HoRhCoIn4 (Pnma)

The starting structure is that of SmRh2Sn4 (Pnma), with Sm replaced by Ho, the Rh on one of its sites replaced by Co, and Sn replaced by In.

VASP relaxed the atoms and the lattice in PBE, with PBE PAW potentials (Co, Rh_pv, In_d, Ho_3), a 520 eV cutoff, Gaussian smearing of 0.1 eV and 2×6×4 k-points along the computed cell's own vectors. The spins are collinear and spin–orbit coupling is left out, so no moment has an orbital part. An atom's moment is the part within a sphere round it, so the atoms' moments needn't add up to the cell's. In a test, a search of spin orders like the one below ended with antiparallel spins for three in four known antiferromagnets, and with parallel ones for seven in eight ferromagnets.

Computing times, on virtual CPUs of a shared Intel Xeon server
Method | k-points | Work | Runs | Total CPU time
PBE (VASP) | 2×6×4 | 1 cell of 28 atoms, relaxed | 4 | 33 h
A total includes any relaxation, mostly from another method's geometry, and further runs for band edges, spin states, other properties or references, whose cells and meshes can differ.

The 4f electrons of Ho are frozen in the core, as in Ho³⁺, so no computed moment includes theirs. By Hund's rules the free ion has 10 μB, from spin and orbit together, and a crystal's field can lower that. The PBE formation energy is against the pure elements, each relaxed by the same method, and has no fitted corrections. In a test on known compounds, such values lay typically 0.05 eV per atom from measured enthalpies, and over 0.18 in one case of ten. It doesn't show whether the crystal is stable against other compounds.

The crystal is orthorhombic (Pnma). Its 28-atom cell in fractional coordinates:
a, b, c = 18.083, 4.432, 7.211 Å; α, β, γ = 90°, 90°, 90°
Co 0.0421 0.25 0.239
Co 0.5421 0.25 0.261
Co 0.9579 0.75 0.761
Co 0.4579 0.75 0.739
Rh 0.2826 0.25 0.0506
Rh 0.7826 0.25 0.4494
Rh 0.7174 0.75 0.9494
Rh 0.2174 0.75 0.5506
In 0.1824 0.25 0.3391
In 0.6824 0.25 0.1609
In 0.8176 0.75 0.6609
In 0.3176 0.75 0.8391
In 0.1909 0.25 0.7548
In 0.6909 0.25 0.7452
In 0.8091 0.75 0.2452
In 0.3091 0.75 0.2548
In 0.0311 0.25 0.8624
In 0.5311 0.25 0.6376
In 0.9689 0.75 0.1376
In 0.4689 0.75 0.3624
In 0.9342 0.25 0.4956
In 0.4342 0.25 0.0044
In 0.0658 0.75 0.5044
In 0.5658 0.75 0.9956
Ho 0.8587 0.25 0.9523
Ho 0.3587 0.25 0.5477
Ho 0.1413 0.75 0.0477
Ho 0.6413 0.75 0.4523

Spin moments in μB, without the 4f electrons of Ho, in the same order of atoms:
PBE: 0.20 0.20 0.20 0.20 0.00 0.00 0.00 0.00 0.00 0.00 0.00 0.00 0.00 0.00 0.00 0.00 0.00 0.00 0.00 0.00 0.00 0.00 0.00 0.00 0.00 0.00 0.00 0.00

Property | Method and value
Net spin moment of the 28-atom cell, without the 4f electrons of Ho | PBE gives 0.83 μB
Formation energy | PBE gives −0.268 eV/atom
Volume | PBE gives 20.64 Å³ per atom

In PBE the state given has parallel spins, and no gap or one of under 0.1 eV. Its spins started with sizes of 2.5 μB on Co. The crystal was first relaxed from a start with parallel spins, and two other patterns of signs were then tried at that geometry. The first state is the one given. The nearest other had no atom with a moment of 0.1 μB or more, with a net moment of 0.00 μB for this cell, and lay within 1 meV per atom of Co of it, above or below. So small a difference leaves the true order open. The relaxation kept the symmetry of the atoms and their starting spins. Any distortions of under 0.02 Å were then averaged out.